Relaxed structures: RhPdCuAl

Hydrostatic pressure was applied to RhPdCuAl. The atoms and the lattice relaxed at each pressure.

RhPdCuAl (F-43m), relaxed in SOGGA (VASP):
{"group": "F-43m", "cell": {"a": 5.92}, "sites": [["Al", "4d", 0.25, 0.25, 0.75], ["Cu", "4c", 0.25, 0.25, 0.25], ["Pd", "4b", 0, 0, 0.5], ["Rh", "4a", 0, 0, 0]]}

RhPdCuAl (F-43m), relaxed in WC (GPAW):
{"group": "F-43m", "cell": {"a": 5.961}, "sites": [["Al", "4c", 0.25, 0.25, 0.25], ["Cu", "4d", 0.25, 0.25, 0.75], ["Pd", "4b", 0, 0, 0.5], ["Rh", "4a", 0, 0, 0]]}

RhPdCuAl (F-43m), relaxed in optB88-vdW (CP2K):
{"group": "F-43m", "cell": {"a": 6.034}, "sites": [["Al", "4c", 0.25, 0.25, 0.25], ["Cu", "4d", 0.25, 0.25, 0.75], ["Pd", "4b", 0, 0, 0.5], ["Rh", "4a", 0, 0, 0]]}

RhPdCuAl (F-43m), at 3 GPa, relaxed in r2SCAN (our DFT code):
{"group": "F-43m", "cell": {"a": 5.927}, "sites": [["Al", "4d", 0.25, 0.25, 0.75], ["Cu", "4c", 0.25, 0.25, 0.25], ["Pd", "4b", 0, 0, 0.5], ["Rh", "4a", 0, 0, 0]]}

RhPdCuAl (F-43m), at 3 GPa, relaxed in PBEsol (our DFT code):
{"group": "F-43m", "cell": {"a": 5.907}, "sites": [["Al", "4c", 0.25, 0.25, 0.25], ["Cu", "4d", 0.25, 0.25, 0.75], ["Pd", "4b", 0, 0, 0.5], ["Rh", "4a", 0, 0, 0]]}

RhPdCuAl (F-43m), at 3 GPa, relaxed in SOGGA (VASP):
{"group": "F-43m", "cell": {"a": 5.892}, "sites": [["Al", "4d", 0.25, 0.25, 0.75], ["Cu", "4c", 0.25, 0.25, 0.25], ["Pd", "4b", 0, 0, 0.5], ["Rh", "4a", 0, 0, 0]]}

RhPdCuAl (F-43m), at 3 GPa, relaxed in WC (GPAW):
{"group": "F-43m", "cell": {"a": 5.932}, "sites": [["Al", "4c", 0.25, 0.25, 0.25], ["Cu", "4d", 0.25, 0.25, 0.75], ["Pd", "4b", 0, 0, 0.5], ["Rh", "4a", 0, 0, 0]]}

RhPdCuAl (F-43m), at 3 GPa, relaxed in HSE06 (our DFT code):
{"group": "F-43m", "cell": {"a": 5.929}, "sites": [["Al", "4d", 0.25, 0.25, 0.75], ["Cu", "4c", 0.25, 0.25, 0.25], ["Pd", "4b", 0, 0, 0.5], ["Rh", "4a", 0, 0, 0]]}

RhPdCuAl (F-43m), at 6 GPa, relaxed in r2SCAN (our DFT code):
{"group": "F-43m", "cell": {"a": 5.899}, "sites": [["Al", "4c", 0.25, 0.25, 0.25], ["Cu", "4d", 0.25, 0.25, 0.75], ["Pd", "4b", 0, 0, 0.5], ["Rh", "4a", 0, 0, 0]]}

RhPdCuAl (F-43m), at 6 GPa, relaxed in PBEsol (our DFT code):
{"group": "F-43m", "cell": {"a": 5.88}, "sites": [["Al", "4c", 0.25, 0.25, 0.25], ["Cu", "4d", 0.25, 0.25, 0.75], ["Pd", "4b", 0, 0, 0.5], ["Rh", "4a", 0, 0, 0]]}

RhPdCuAl (F-43m), at 6 GPa, relaxed in SOGGA (VASP):
{"group": "F-43m", "cell": {"a": 5.866}, "sites": [["Al", "4d", 0.25, 0.25, 0.75], ["Cu", "4c", 0.25, 0.25, 0.25], ["Pd", "4b", 0, 0, 0.5], ["Rh", "4a", 0, 0, 0]]}

RhPdCuAl (F-43m), at 6 GPa, relaxed in WC (GPAW):
{"group": "F-43m", "cell": {"a": 5.904}, "sites": [["Al", "4c", 0.25, 0.25, 0.25], ["Cu", "4d", 0.25, 0.25, 0.75], ["Pd", "4b", 0, 0, 0.5], ["Rh", "4a", 0, 0, 0]]}

RhPdCuAl (F-43m), at 6 GPa, relaxed in HSE06 (our DFT code):
{"group": "F-43m", "cell": {"a": 5.9}, "sites": [["Al", "4d", 0.25, 0.25, 0.75], ["Cu", "4c", 0.25, 0.25, 0.25], ["Pd", "4b", 0, 0, 0.5], ["Rh", "4a", 0, 0, 0]]}

RhPdCuAl (F-43m), at 12 GPa, relaxed in r2SCAN (our DFT code):
{"group": "F-43m", "cell": {"a": 5.85}, "sites": [["Al", "4c", 0.25, 0.25, 0.25], ["Cu", "4d", 0.25, 0.25, 0.75], ["Pd", "4b", 0, 0, 0.5], ["Rh", "4a", 0, 0, 0]]}

RhPdCuAl (F-43m), at 12 GPa, relaxed in PBEsol (our DFT code):
{"group": "F-43m", "cell": {"a": 5.832}, "sites": [["Al", "4c", 0.25, 0.25, 0.25], ["Cu", "4d", 0.25, 0.25, 0.75], ["Pd", "4b", 0, 0, 0.5], ["Rh", "4a", 0, 0, 0]]}

RhPdCuAl (F-43m), at 12 GPa, relaxed in SOGGA (VASP):
{"group": "F-43m", "cell": {"a": 5.819}, "sites": [["Al", "4d", 0.25, 0.25, 0.75], ["Cu", "4c", 0.25, 0.25, 0.25], ["Pd", "4b", 0, 0, 0.5], ["Rh", "4a", 0, 0, 0]]}

RhPdCuAl (F-43m), at 12 GPa, relaxed in WC (GPAW):
{"group": "F-43m", "cell": {"a": 5.854}, "sites": [["Al", "4d", 0.25, 0.25, 0.75], ["Cu", "4c", 0.25, 0.25, 0.25], ["Pd", "4b", 0, 0, 0.5], ["Rh", "4a", 0, 0, 0]]}

RhPdCuAl (F-43m), at 12 GPa, relaxed in HSE06 (our DFT code):
{"group": "F-43m", "cell": {"a": 5.849}, "sites": [["Al", "4d", 0.25, 0.25, 0.75], ["Cu", "4c", 0.25, 0.25, 0.25], ["Pd", "4b", 0, 0, 0.5], ["Rh", "4a", 0, 0, 0]]}

RhPdCuAl (F-43m), at 12 GPa, relaxed in optB88-vdW (CP2K):
{"group": "F-43m", "cell": {"a": 5.914}, "sites": [["Al", "4d", 0.25, 0.25, 0.75], ["Cu", "4c", 0.25, 0.25, 0.25], ["Pd", "4b", 0, 0, 0.5], ["Rh", "4a", 0, 0, 0]]}
